Relaxed structures: SrCaTi2O6

A uniaxial stress strained SrCaTi2O6 along [110]. Positive strain is tensile. The atoms and the rest of the lattice relaxed, so that the only stress is the imposed one.

SrCaTi2O6 (I-42m), -1% uniaxial strain along [110], relaxed in r2SCAN (VASP):
{"group": "Fmm2", "cell": {"a": 7.62, "b": 7.709, "c": 7.867}, "sites": [["Ca", "4a", 0, 0, 0.4988], ["O", "8b", 0.25, 0.25, 0.0011], ["O", "8c", 0, 0.2037, 0.2606], ["O", "8d", 0.2043, 0, 0.7412], ["Sr", "4a", 0, 0, 0.9999], ["Ti", "8b", 0.25, 0.25, 0.2479]]}

SrCaTi2O6 (I-42m), -1% uniaxial strain along [110], relaxed in PBE (VASP):
{"group": "Fmm2", "cell": {"a": 7.673, "b": 7.765, "c": 7.942}, "sites": [["Ca", "4a", 0, 0, 0.4969], ["O", "8b", 0.25, 0.25, 0.0036], ["O", "8c", 0, 0.2028, 0.2628], ["O", "8d", 0.2036, 0, 0.7428], ["Sr", "4a", 0, 0, 0.9984], ["Ti", "8b", 0.25, 0.25, 0.2432]]}

SrCaTi2O6 (I-42m), -0.5% uniaxial strain along [110], relaxed in r2SCAN (VASP):
{"group": "Fmm2", "cell": {"a": 7.658, "b": 7.703, "c": 7.851}, "sites": [["Ca", "4a", 0, 0, 0.4991], ["O", "8b", 0.25, 0.25, 0.0008], ["O", "8c", 0, 0.2046, 0.2601], ["O", "8d", 0.2049, 0, 0.7412], ["Sr", "4a", 0, 0, 0.9997], ["Ti", "8b", 0.25, 0.25, 0.2484]]}

SrCaTi2O6 (I-42m), -0.5% uniaxial strain along [110], relaxed in PBE (VASP):
{"group": "Fmm2", "cell": {"a": 7.712, "b": 7.761, "c": 7.922}, "sites": [["Ca", "4a", 0, 0, 0.4973], ["O", "8b", 0.25, 0.25, 0.0032], ["O", "8c", 0, 0.2036, 0.2623], ["O", "8d", 0.2041, 0, 0.7428], ["Sr", "4a", 0, 0, 0.9984], ["Ti", "8b", 0.25, 0.25, 0.2438]]}

SrCaTi2O6 (I-42m), +0.5% uniaxial strain along [110], relaxed in r2SCAN (VASP):
{"group": "Fmm2", "cell": {"a": 7.69, "b": 7.735, "c": 7.832}, "sites": [["Ca", "4a", 0, 0, 0.4995], ["O", "8b", 0.25, 0.25, 0.0004], ["O", "8c", 0, 0.2059, 0.2596], ["O", "8d", 0.2062, 0, 0.741], ["Sr", "4a", 0, 0, 0], ["Ti", "8b", 0.25, 0.25, 0.2493]]}

SrCaTi2O6 (I-42m), +0.5% uniaxial strain along [110], relaxed in PBE (VASP):
{"group": "Fmm2", "cell": {"a": 7.737, "b": 7.79, "c": 7.89}, "sites": [["Ca", "4a", 0, 0, 0.4982], ["O", "8b", 0.25, 0.25, 0.002], ["O", "8c", 0, 0.2047, 0.2613], ["O", "8d", 0.2051, 0, 0.7419], ["Sr", "4a", 0, 0, 0.9992], ["Ti", "8b", 0.25, 0.25, 0.2461]]}

SrCaTi2O6 (I-42m), +1% uniaxial strain along [110], relaxed in r2SCAN (VASP):
{"group": "Fmm2", "cell": {"a": 7.685, "b": 7.774, "c": 7.82}, "sites": [["Ca", "4a", 0, 0, 0.4992], ["O", "8b", 0.25, 0.25, 0.0006], ["O", "8c", 0, 0.2064, 0.2596], ["O", "8d", 0.2069, 0, 0.7413], ["Sr", "4a", 0, 0, 0.0002], ["Ti", "8b", 0.25, 0.25, 0.2489]]}

SrCaTi2O6 (I-42m), +1% uniaxial strain along [110], relaxed in PBE (VASP):
{"group": "Fmm2", "cell": {"a": 7.729, "b": 7.828, "c": 7.887}, "sites": [["Ca", "4a", 0, 0, 0.4973], ["O", "8b", 0.25, 0.25, 0.0027], ["O", "8c", 0, 0.205, 0.2618], ["O", "8d", 0.2058, 0, 0.7425], ["Sr", "4a", 0, 0, 0.9989], ["Ti", "8b", 0.25, 0.25, 0.2448]]}

SrCaTi2O6 (I-42m), +1% uniaxial strain along [110], other dimensions held, relaxed in r2SCAN (VASP):
{"group": "Fmm2", "cell": {"a": 7.697, "b": 7.774, "c": 7.842}, "sites": [["Ca", "4a", 0, 0, 0.499], ["O", "8b", 0.25, 0.25, 0.0008], ["O", "8c", 0, 0.2065, 0.2598], ["O", "8d", 0.2069, 0, 0.7415], ["Sr", "4a", 0, 0, 0], ["Ti", "8b", 0.25, 0.25, 0.2485]]}

SrCaTi2O6 (I-42m), +1% uniaxial strain along [110], other dimensions held, relaxed in PBE (VASP):
{"group": "Fmm2", "cell": {"a": 7.751, "b": 7.828, "c": 7.891}, "sites": [["Ca", "4a", 0, 0, 0.4967], ["O", "8b", 0.25, 0.25, 0.0032], ["O", "8c", 0, 0.2051, 0.262], ["O", "8d", 0.2058, 0, 0.7431], ["Sr", "4a", 0, 0, 0.9984], ["Ti", "8b", 0.25, 0.25, 0.2441]]}
